Computed properties of Ni2CuTe2S4 (Cm)

This crystal was built from Ni2CuSe6 (C2/m) by replacing Se by Te, then replacing 66.7% of the Te by S in an ordered pattern.

Our DFT code relaxed the cell in r2SCAN+D3(BJ), with our DFT code's soft PAW datasets, plane waves to 500 eV, Gaussian smearing of 0.1 eV. A copy was also relaxed with the hybrid HSE06+D3(BJ) (our DFT code) and rVV10 (our DFT code).

Computing times, on virtual CPUs of a shared AMD EPYC server
Method | k-points | One run
r2SCAN+D3(BJ) (our DFT code) | 9×9×4 | 2.7 min on 1 CPU
r2SCAN+D3(BJ) (GPAW) | 9×9×4 | not given
rVV10 (our DFT code) | 9×9×4 | 1.8 min on 1 CPU
r2SCAN+rVV10 (our DFT code) | 9×9×4 | 1.8 min on 1 CPU
HISS+SOC (our DFT code) | 9×9×4 | 9.1 min on 16 CPUs
HSE06+D3(BJ) (our DFT code) | 9×9×4 | 2.9 min on 8 CPUs
PBEsol+DMFT (w2dynamics) | 10×10×4 | not given
One run is the wall time to compute the 9-atom cell from scratch, at fixed geometry with those k-points, plus any analysis of its bands, orbitals and charges, which differs between methods. DMFT's k-points and times are for primitive cells, which can have fewer atoms, and one run covers its bands and all the iterations of its loop.

The properties listed below are for a state with no moment on Ni. The formation energy's elemental references include the S8 molecule. HSE06+D3(BJ) (our DFT code): In tests on layered crystals, this functional made a layer's own lattice about 1% too small, and put the layers about 3% too close. HSE06+D3(BJ) tends to make a metal's bands too wide and its moments too large, so a GGA is often nearer to measurement. The density of states is a broadened average over interpolated bands, and can be 20% or more from the value at the Fermi level itself. The k-mesh alone can make changes of about 3% in the density of states, so its trend here is hardly resolved.

data_Ni2CuTe2S4
_symmetry_space_group_name_H-M 'Cm'
_symmetry_Int_Tables_number 8
_cell_length_a 11.366
_cell_length_b 3.574
_cell_length_c 7.764
_cell_angle_alpha 90
_cell_angle_beta 95.2
_cell_angle_gamma 90
loop_
_atom_site_label
_atom_site_fract_x
_atom_site_fract_y
_atom_site_fract_z
Ni1 0.6676 0 0.3411
Ni2 0.3301 0 0.6838
Cu1 0.9852 0 0.9885
Te1 0.8791 0 0.4671
S1 0.1525 0 0.5224
S2 0.7929 0 0.8597
Te2 0.2029 0 0.1231
S3 0.5137 0 0.8024
S4 0.4759 0 0.2118

Property | Method and value
Formation energy (eV/atom) | r2SCAN+D3(BJ) gives −0.230, HSE06+D3(BJ) gives −0.231, rVV10 gives −0.204
Volume per atom (Å³) | r2SCAN+D3(BJ) gives 17.45, HSE06+D3(BJ) gives 16.43, rVV10 gives 18.70
Density of states within 0.4 eV of E_F (states/eV per atom) | r2SCAN+D3(BJ) gives 0.52, HSE06+D3(BJ) gives 0.38, rVV10 gives 0.60

It has no band gap in r2SCAN+D3(BJ). It has none in HISS+SOC or HSE06+D3(BJ) either. Dynamical mean-field theory (PBEsol+DMFT in w2dynamics; U = 9.4 eV and J = 0.98 eV on Cu d; U = 8.5 eV and J = 0.93 eV on Ni d; a static U of 3 eV on S p and 2 eV on Te p) describes the paramagnet at 600 K. Such results depend on U and J, and some true Mott insulators stay metals. The paramagnet is a Fermi liquid. It has a mass enhancement of 1.1 and no large unscreened d moment.